Crystal record: Ag4Cu5 (P3m1)

The starting structure is a calculated one from the Open Quantum Materials Database.

The geometry is from r2SCAN (our DFT code, 500 eV cutoff) under symmetry constraints. Single-point runs followed with the hybrid N12-SX (VASP). Values from PBEsol (our DFT code) and the machine-learned potential SevenNet-l3i5 follow a separate relaxation.

Computing times, on virtual CPUs of a shared AMD EPYC server
Method | k-points | One run
r2SCAN (our DFT code) | 14×14×2 | 1.7 min on 1 CPU
r2SCAN (VASP) | 14×14×2 | not given
PBEsol (our DFT code) | 14×14×2 | 65 s on 1 CPU
mBEEF (VASP) | 14×14×2 | not given
LAK (VASP) | 14×14×2 | not given
N12-SX (VASP) | 14×14×2 | not given
HSE06 (our DFT code) | 13×13×2 | 66 s on 8 CPUs
SevenNet-l3i5 | n/a | under 1 s on 1 CPU
One run is the wall time to compute the 9-atom cell from scratch, at fixed geometry with those k-points, plus any analysis of its bands, orbitals and charges, which differs between methods. N12-SX (VASP) takes its exact exchange from every second k-point along each axis.

N12-SX tends to make a metal's bands too wide and its moments too large, so a GGA is often nearer to measurement. N12-SX is a screened hybrid of the Minnesota family, on a nonseparable gradient form that was fitted to molecules and solids. The density of states is a broadened average over interpolated bands, and can be 20% or more from the value at the Fermi level itself. The k-mesh alone can make changes of about 3% in the density of states, so its trend here is hardly resolved.

The crystal is trigonal (P3m1). Its primitive cell in JSON:
{"lattice_angstrom": [[2.7513, 0.0, 0.0], [-1.3756, 2.3827, 0.0], [0.0, 0.0, 19.5432]], "species": ["Cu", "Cu", "Cu", "Cu", "Cu", "Ag", "Ag", "Ag", "Ag"], "fractional": [[0.0, 0.0, 0.0004], [0.0, 0.0, 0.324], [0.3333, 0.6667, 0.0981], [0.3333, 0.6667, 0.4224], [0.6667, 0.3333, 0.5209], [0.0, 0.0, 0.6334], [0.3333, 0.6667, 0.7604], [0.6667, 0.3333, 0.2111], [0.6667, 0.3333, 0.8877]]}

Property | Method and value
Formation energy (eV/atom) | r2SCAN gives 0.117, PBEsol gives 0.105, SevenNet-l3i5 gives 0.094
Bulk modulus (GPa) | PBEsol gives 139, SevenNet-l3i5 gives 113
Density of states within 0.4 eV of E_F (states/eV per atom) | r2SCAN gives 0.27, PBEsol gives 0.29, N12-SX gives 0.23

At 0 K, PBEsol finds no imaginary vibration at the zone centre. In r2SCAN it is unstable against its elements.